Relaxed structures: Ti2In5

Films of Ti2In5 with (100) faces were cut to different thicknesses. Each has the bulk's composition, and bare surfaces. The in-plane lattice was held at the bulk's, and all atoms relaxed.

The (100) surface of Ti2In5 (P4/mbm), 5.0 Å film, relaxed in r2SCAN:
7
Lattice="10.0276 0 0 0 2.9901 0 0 0 17.1172" pbc="T T F"
In 5.7 1.495 6.311
Ti 7.979 0 7.184
In 3.249 1.495 7.782
In 0 1.495 8.559
In 6.779 1.495 9.335
Ti 2.049 0 9.933
In 4.328 1.495 10.807

The (100) surface of Ti2In5 (P4/mbm), 5.0 Å film, relaxed in PBEsol:
7
Lattice="9.9263 0 0 0 2.9699 0 0 0 17.1172" pbc="T T F"
In 5.623 1.485 6.309
Ti 7.909 0 7.159
In 3.219 1.485 7.832
In 0 1.485 8.559
In 6.707 1.485 9.285
Ti 2.017 0 9.958
In 4.303 1.485 10.808

The (100) surface of Ti2In5 (P4/mbm), 5.0 Å film, relaxed in r2SCAN+rVV10:
7
Lattice="9.9759 0 0 0 2.9796 0 0 0 17.1172" pbc="T T F"
In 5.655 1.49 6.315
Ti 7.947 0 7.157
In 3.226 1.49 7.81
In 0 1.49 8.559
In 6.75 1.49 9.307
Ti 2.029 0 9.96
In 4.321 1.49 10.802

The (100) surface of Ti2In5 (P4/mbm), 9.9 Å film, relaxed in r2SCAN:
14
Lattice="10.0276 0 0 0 2.9901 0 0 0 22.0809" pbc="T T F"
In 5.574 1.495 6.437
Ti 7.952 0 6.982
In 3.216 1.495 8.034
In 0.127 1.495 8.121
In 7.013 1.495 9.276
Ti 1.809 0 10.185
In 4.392 1.495 10.898
In 9.405 1.495 11.183
Ti 6.822 0 11.896
In 1.999 1.495 12.805
In 5.141 1.495 13.96
In 8.23 1.495 14.047
Ti 2.939 0 15.099
In 0.56 1.495 15.644

The (100) surface of Ti2In5 (P4/mbm), 9.9 Å film, relaxed in PBEsol:
14
Lattice="9.9263 0 0 0 2.9699 0 0 0 22.0809" pbc="T T F"
In 5.517 1.485 6.472
Ti 7.884 0 7.005
In 3.181 1.485 8.067
In 0.125 1.485 8.156
In 6.938 1.485 9.279
Ti 1.789 0 10.209
In 4.345 1.485 10.898
In 9.308 1.485 11.183
Ti 6.753 0 11.872
In 1.975 1.485 12.802
In 5.088 1.485 13.925
In 8.144 1.485 14.014
Ti 2.921 0 15.076
In 0.554 1.485 15.609

The (100) surface of Ti2In5 (P4/mbm), 9.9 Å film, relaxed in r2SCAN+rVV10:
14
Lattice="9.9759 0 0 0 2.9796 0 0 0 22.0809" pbc="T T F"
In 5.54 1.49 6.452
Ti 7.919 0 6.984
In 0.129 1.49 8.138
In 3.198 1.49 8.051
In 6.974 1.49 9.274
Ti 1.799 0 10.198
In 4.367 1.49 10.897
In 9.355 1.49 11.184
Ti 6.787 0 11.883
In 1.986 1.49 12.807
In 5.117 1.49 13.943
In 8.186 1.49 14.03
Ti 2.931 0 15.097
In 0.552 1.49 15.629

The (100) surface of Ti2In5 (P4/mbm), 14.9 Å film, relaxed in r2SCAN:
21
Lattice="10.0276 0 0 0 2.9901 0 0 0 27.0446" pbc="T T F"
In 5.555 1.495 6.426
Ti 7.947 0 6.913
In 3.117 1.495 7.916
In 0.082 1.495 8.139
In 7.044 1.495 9.22
Ti 1.766 0 10.179
In 4.349 1.495 10.663
In 9.405 1.495 11.284
Ti 6.839 0 11.779
In 2.038 1.495 12.864
In 5.014 1.495 13.522
In 7.989 1.495 14.181
Ti 3.188 0 15.266
In 0.623 1.495 15.761
In 5.679 1.495 16.382
Ti 8.262 0 16.865
In 2.983 1.495 17.824
In 9.946 1.495 18.906
In 6.911 1.495 19.129
Ti 2.081 0 20.132
In 4.473 1.495 20.619

The (100) surface of Ti2In5 (P4/mbm), 14.9 Å film, relaxed in PBEsol:
21
Lattice="9.9263 0 0 0 2.9699 0 0 0 27.0446" pbc="T T F"
In 5.499 1.485 6.493
Ti 7.879 0 6.966
In 3.076 1.485 7.97
In 0.08 1.485 8.201
In 6.977 1.485 9.254
Ti 1.749 0 10.232
In 4.306 1.485 10.687
In 9.307 1.485 11.311
Ti 6.766 0 11.791
In 2.008 1.485 12.879
In 4.963 1.485 13.522
In 7.918 1.485 14.165
Ti 3.16 0 15.254
In 0.62 1.485 15.734
In 5.62 1.485 16.358
Ti 8.177 0 16.813
In 2.95 1.485 17.79
In 9.846 1.485 18.843
In 6.851 1.485 19.075
Ti 2.047 0 20.079
In 4.427 1.485 20.552

The (100) surface of Ti2In5 (P4/mbm), 14.9 Å film, relaxed in r2SCAN+rVV10:
21
Lattice="9.9759 0 0 0 2.9796 0 0 0 27.0446" pbc="T T F"
In 5.522 1.49 6.457
Ti 7.914 0 6.928
In 3.097 1.49 7.945
In 0.083 1.49 8.171
In 7.009 1.49 9.234
Ti 1.757 0 10.206
In 4.329 1.49 10.675
In 9.355 1.49 11.301
Ti 6.803 0 11.782
In 2.024 1.49 12.873
In 4.988 1.49 13.522
In 7.952 1.49 14.172
Ti 3.173 0 15.262
In 0.621 1.49 15.744
In 5.647 1.49 16.37
Ti 8.219 0 16.839
In 2.967 1.49 17.811
In 9.893 1.49 18.874
In 6.879 1.49 19.1
Ti 2.062 0 20.117
In 4.454 1.49 20.588
